Relaxed structures: Sb2AsS2

In Sb2AsS2, a fraction x of the S atoms was replaced by Te. Every composition used one cell of 10 atoms with 4 of these sites, and the atoms and the lattice relaxed.

Sb2AsS2 (C2/m), relaxed in r2SCAN+D3(BJ) (VASP):
{"group": "C2/m", "cell": {"a": 10.852, "b": 3.944, "c": 12.504, "beta": 114.49}, "sites": [["As", "4i", 0.1169, 0, 0.5114], ["S", "4i", 0.0335, 0.5, 0.7371], ["S", "4i", 0.1749, 0.5, 0.0748], ["Sb", "4i", 0.0894, 0, 0.899], ["Sb", "4i", 0.2209, 0.5, 0.6702]]}

Sb2AsS2 (C2/m), relaxed in rev-vdW-DF2 (VASP):
{"group": "C2/m", "cell": {"a": 10.794, "b": 3.989, "c": 12.383, "beta": 114.58}, "sites": [["As", "4i", 0.1185, 0, 0.5092], ["S", "4i", 0.0277, 0.5, 0.7335], ["S", "4i", 0.1743, 0.5, 0.0784], ["Sb", "4i", 0.0863, 0, 0.8981], ["Sb", "4i", 0.2251, 0.5, 0.6723]]}

Sb4As2TeS3 (Cm), relaxed in rev-vdW-DF2 (VASP):
{"group": "Cm", "cell": {"a": 11.002, "b": 4.06, "c": 12.655, "beta": 113.39}, "sites": [["As", "2a", 0.1127, 0, 0.4955], ["As", "2a", 0.3807, 0.5, 0.4793], ["S", "2a", 0.1871, 0.5, 0.0951], ["S", "2a", 0.3267, 0, 0.9322], ["S", "2a", 0.4753, 0, 0.265], ["Sb", "2a", 0.0978, 0, 0.9221], ["Sb", "2a", 0.2175, 0.5, 0.6512], ["Sb", "2a", 0.2787, 0, 0.3224], ["Sb", "2a", 0.416, 0.5, 0.1053], ["Te", "2a", 0.0075, 0.5, 0.7318]]}

Sb2AsTeS (C2/m), relaxed in rev-vdW-DF2 (VASP):
{"group": "C2/m", "cell": {"a": 11.283, "b": 4.121, "c": 12.82, "beta": 112.95}, "sites": [["As", "4i", 0.1139, 0, 0.5095], ["S", "4i", 0.1908, 0.5, 0.0879], ["Sb", "4i", 0.0944, 0, 0.9201], ["Sb", "4i", 0.2097, 0.5, 0.6628], ["Te", "4i", 0.0027, 0.5, 0.2672]]}

Sb4As2Te3S (Cm), relaxed in rev-vdW-DF2 (VASP):
{"group": "Cm", "cell": {"a": 11.508, "b": 4.167, "c": 13.303, "beta": 115.28}, "sites": [["As", "2a", 0.1211, 0, 0.5122], ["As", "2a", 0.3957, 0.5, 0.4915], ["S", "2a", 0.3092, 0, 0.9209], ["Sb", "2a", 0.0846, 0, 0.9004], ["Sb", "2a", 0.2148, 0.5, 0.6634], ["Sb", "2a", 0.2976, 0, 0.3416], ["Sb", "2a", 0.4082, 0.5, 0.0859], ["Te", "2a", 0.0023, 0.5, 0.2722], ["Te", "2a", 0.1671, 0.5, 0.0949], ["Te", "2a", 0.4993, 0, 0.717]]}

Sb2AsTe2 (C2/m), relaxed in rev-vdW-DF2 (VASP):
{"group": "C2/m", "cell": {"a": 11.743, "b": 4.203, "c": 13.326, "beta": 114.61}, "sites": [["As", "4i", 0.1098, 0, 0.5084], ["Sb", "4i", 0.0799, 0, 0.9002], ["Sb", "4i", 0.2015, 0.5, 0.6577], ["Te", "4i", 0.0074, 0.5, 0.2831], ["Te", "4i", 0.1745, 0.5, 0.0945]]}
